Relaxed structures: V4GeS8

One point defect at a time was put into V4GeS8: S vacancy (4-fold site); V vacancy. The perfect cell has 26 atoms. Its lattice was held, and the atoms relaxed.

V4GeS8 (I-4m2), spin-polarized, relaxed in PBE (VASP):
{"group": "I-4m2", "cell": {"a": 6.863, "c": 9.706}, "sites": [["Ge", "2a", 0, 0, 0], ["S", "8i", 0, 0.2585, 0.371], ["S", "8i", 0, 0.2735, 0.8632], ["V", "8i", 0, 0.2072, 0.6037]]}

A neutral S vacancy (4-fold site) in V4GeS8 (I-4m2), 26-atom cell, spin-polarized, relaxed in PBE (VASP):
25
Lattice="0 6.8634 0 6.8634 0 0 0 0 -9.7064" pbc="T T T"
Ge 6.617 0 -9.507
V 3.364 2.141 -8.7
V 3.364 4.722 -8.7
S 1.551 3.432 -8.496
S 1.96 0 -8.44
S 5.223 3.432 -8.449
S 3.508 1.521 -6.249
S 3.508 5.343 -6.249
S 0.046 1.779 -6.14
S 0.046 5.085 -6.14
V 1.439 0 -5.959
V 5.55 0 -5.726
Ge 3.472 3.432 -4.923
V 6.846 1.442 -3.883
V 6.846 5.421 -3.883
S 1.75 0 -3.679
S 1.58 3.432 -3.582
S 5.116 0 -3.521
S 5.309 3.432 -3.544
S 0.004 1.847 -1.349
S 0.004 5.017 -1.349
S 3.437 1.693 -1.232
S 3.437 5.171 -1.232
V 1.941 3.432 -1.073
V 4.891 3.432 -0.992

A neutral V vacancy in V4GeS8 (I-4m2), 26-atom cell, spin-polarized, relaxed in PBE (VASP):
25
Lattice="0 6.8634 0 6.8634 0 0 0 0 -9.7064" pbc="T T T"
Ge 0 6.786 -9.625
V 3.432 4.871 -8.717
S 1.725 3.453 -8.537
S 5.139 3.453 -8.537
S 1.865 6.857 -8.378
S 4.999 6.857 -8.378
S 3.432 5.271 -6.189
S 3.432 1.543 -6.142
S 0 1.78 -6.121
S 0 5.092 -6.128
V 1.444 0.005 -5.903
V 5.419 0.005 -5.903
Ge 3.432 3.37 -4.854
V 0 5.444 -3.871
V 0 1.437 -3.847
S 1.772 0.003 -3.617
S 5.092 0.003 -3.617
S 1.538 3.448 -3.547
S 5.325 3.448 -3.547
S 0 4.99 -1.378
S 0 1.837 -1.295
S 3.432 1.754 -1.251
S 3.432 5.216 -1.273
V 2.008 3.432 -1.01
V 4.856 3.432 -1.01
